Relaxed structures: Y2Ni4ZnAs3

One point defect at a time was put into Y2Ni4ZnAs3: Ni vacancy (site 1 of 3); Ni vacancy (site 2 of 3); As vacancy (4-fold site). The perfect cell has 30 atoms. Its lattice was held, and the atoms relaxed.

Y2Ni4ZnAs3 (P-4m2), relaxed in r2SCAN:
{"group": "P-4m2", "cell": {"a": 3.997, "c": 9.73}, "sites": [["As", "1d", 0, 0, 0.5], ["As", "2g", 0, 0.5, 0.8665], ["Ni", "1a", 0, 0, 0], ["Ni", "1b", 0.5, 0.5, 0], ["Ni", "2g", 0, 0.5, 0.6314], ["Y", "2g", 0, 0.5, 0.2463], ["Zn", "1c", 0.5, 0.5, 0.5]]}

Y2Ni4ZnAs3 (P-4m2), relaxed in PBEsol:
{"group": "P-4m2", "cell": {"a": 3.966, "c": 9.687}, "sites": [["As", "1d", 0, 0, 0.5], ["As", "2g", 0, 0.5, 0.8665], ["Ni", "1a", 0, 0, 0], ["Ni", "1b", 0.5, 0.5, 0], ["Ni", "2g", 0, 0.5, 0.6321], ["Y", "2g", 0, 0.5, 0.2458], ["Zn", "1c", 0.5, 0.5, 0.5]]}

A neutral Ni vacancy (site 1 of 3) in Y2Ni4ZnAs3 (P-4m2), 30-atom cell, relaxed in r2SCAN:
{"group": "C222", "cell": {"a": 5.653, "b": 16.958, "c": 9.73}, "sites": [["As", "2d", 0, 0, 0.5], ["As", "4h", 0, 0.3344, 0.5], ["As", "4k", 0.25, 0.25, 0.8643], ["As", "8l", 0.2481, 0.0838, 0.129], ["Ni", "2b", 0, 0.5, 0], ["Ni", "4g", 0, 0.1687, 0], ["Ni", "4g", 0, 0.3319, 0], ["Ni", "4k", 0.25, 0.25, 0.6287], ["Ni", "8l", 0.2484, 0.4174, 0.3658], ["Y", "4k", 0.25, 0.25, 0.2476], ["Y", "8l", 0.2487, 0.0819, 0.7603], ["Zn", "2c", 0, 0.5, 0.5], ["Zn", "4h", 0, 0.1644, 0.5]]}

A neutral Ni vacancy (site 1 of 3) in Y2Ni4ZnAs3 (P-4m2), 30-atom cell, relaxed in PBEsol:
{"group": "C222", "cell": {"a": 5.609, "b": 16.828, "c": 9.687}, "sites": [["As", "2d", 0, 0, 0.5], ["As", "4h", 0, 0.3346, 0.5], ["As", "4k", 0.25, 0.25, 0.8643], ["As", "8l", 0.2446, 0.0828, 0.1279], ["Ni", "2b", 0, 0.5, 0], ["Ni", "4g", 0, 0.1692, 0], ["Ni", "4g", 0, 0.3326, 0], ["Ni", "4k", 0.25, 0.25, 0.6293], ["Ni", "8l", 0.2486, 0.4174, 0.3645], ["Y", "4k", 0.25, 0.25, 0.2468], ["Y", "8l", 0.2497, 0.4178, 0.7596], ["Zn", "2c", 0, 0.5, 0.5], ["Zn", "4h", 0, 0.1644, 0.5]]}

A neutral Ni vacancy (site 2 of 3) in Y2Ni4ZnAs3 (P-4m2), 30-atom cell, relaxed in r2SCAN:
{"group": "C222", "cell": {"a": 5.653, "b": 16.958, "c": 9.73}, "sites": [["As", "2d", 0, 0, 0.5], ["As", "4h", 0, 0.3342, 0.5], ["As", "4k", 0.25, 0.25, 0.865], ["As", "8l", 0.2473, 0.4165, 0.1302], ["Ni", "2a", 0, 0, 0], ["Ni", "4g", 0, 0.1676, 0], ["Ni", "4g", 0, 0.3313, 0], ["Ni", "4k", 0.25, 0.25, 0.6301], ["Ni", "8l", 0.249, 0.0831, 0.3669], ["Y", "4k", 0.25, 0.25, 0.2466], ["Y", "8l", 0.2493, 0.0825, 0.7587], ["Zn", "2c", 0, 0.5, 0.5], ["Zn", "4h", 0, 0.1658, 0.5]]}

A neutral Ni vacancy (site 2 of 3) in Y2Ni4ZnAs3 (P-4m2), 30-atom cell, relaxed in PBEsol:
{"group": "C222", "cell": {"a": 5.609, "b": 16.828, "c": 9.687}, "sites": [["As", "2d", 0, 0, 0.5], ["As", "4h", 0, 0.3344, 0.5], ["As", "4k", 0.25, 0.25, 0.8649], ["As", "8l", 0.2442, 0.4174, 0.1289], ["Ni", "2a", 0, 0, 0], ["Ni", "4g", 0, 0.167, 0], ["Ni", "4g", 0, 0.3309, 0], ["Ni", "4k", 0.25, 0.25, 0.6305], ["Ni", "8l", 0.2493, 0.083, 0.3655], ["Y", "4k", 0.25, 0.25, 0.2462], ["Y", "8l", 0.2482, 0.0827, 0.7582], ["Zn", "2c", 0, 0.5, 0.5], ["Zn", "4h", 0, 0.1656, 0.5]]}

A neutral As vacancy (4-fold site) in Y2Ni4ZnAs3 (P-4m2), 30-atom cell, relaxed in r2SCAN:
{"group": "C222", "cell": {"a": 5.653, "b": 16.958, "c": 9.73}, "sites": [["As", "4h", 0, 0.33, 0.5], ["As", "4k", 0.25, 0.25, 0.8712], ["As", "8l", 0.249, 0.0812, 0.1373], ["Ni", "2a", 0, 0, 0], ["Ni", "2b", 0, 0.5, 0], ["Ni", "4g", 0, 0.163, 0], ["Ni", "4g", 0, 0.3378, 0], ["Ni", "4k", 0.25, 0.25, 0.6354], ["Ni", "8l", 0.2474, 0.416, 0.3711], ["Y", "4k", 0.25, 0.25, 0.2439], ["Y", "8l", 0.2485, 0.0838, 0.7513], ["Zn", "2c", 0, 0.5, 0.5], ["Zn", "4h", 0, 0.1644, 0.5]]}

A neutral As vacancy (4-fold site) in Y2Ni4ZnAs3 (P-4m2), 30-atom cell, relaxed in PBEsol:
{"group": "C222", "cell": {"a": 5.609, "b": 16.828, "c": 9.687}, "sites": [["As", "4h", 0, 0.3315, 0.5], ["As", "4k", 0.25, 0.25, 0.8706], ["As", "8l", 0.2487, 0.0814, 0.1369], ["Ni", "2a", 0, 0, 0], ["Ni", "2b", 0, 0.5, 0], ["Ni", "4g", 0, 0.1637, 0], ["Ni", "4g", 0, 0.3372, 0], ["Ni", "4k", 0.25, 0.25, 0.6351], ["Ni", "8l", 0.2477, 0.0825, 0.3709], ["Y", "4k", 0.25, 0.25, 0.2446], ["Y", "8l", 0.2494, 0.0838, 0.7519], ["Zn", "2c", 0, 0.5, 0.5], ["Zn", "4h", 0, 0.1648, 0.5]]}
